Relaxed structures: YSc2GaN4

In YSc2GaN4, a fraction x of the Y atoms was replaced by In. Every composition used one cell of 16 atoms with 2 of these sites, and the atoms and the lattice relaxed.

YSc2GaN4 (I-4m2), relaxed in PBE (Quantum ESPRESSO):
{"group": "I-4m2", "cell": {"a": 4.613, "c": 9.095}, "sites": [["Ga", "2d", 0, 0.5, 0.75], ["N", "4e", 0, 0, 0.2588], ["N", "4f", 0, 0.5, 0.0018], ["Sc", "2b", 0, 0, 0.5], ["Sc", "2c", 0, 0.5, 0.25], ["Y", "2a", 0, 0, 0]]}

InSc2GaN4 (I-4m2), relaxed in PBE (Quantum ESPRESSO):
{"group": "I-4m2", "cell": {"a": 4.571, "c": 8.846}, "sites": [["Ga", "2c", 0, 0.5, 0.25], ["In", "2a", 0, 0, 0], ["N", "4e", 0, 0, 0.256], ["N", "4f", 0, 0.5, 0.0075], ["Sc", "2b", 0, 0, 0.5], ["Sc", "2d", 0, 0.5, 0.75]]}
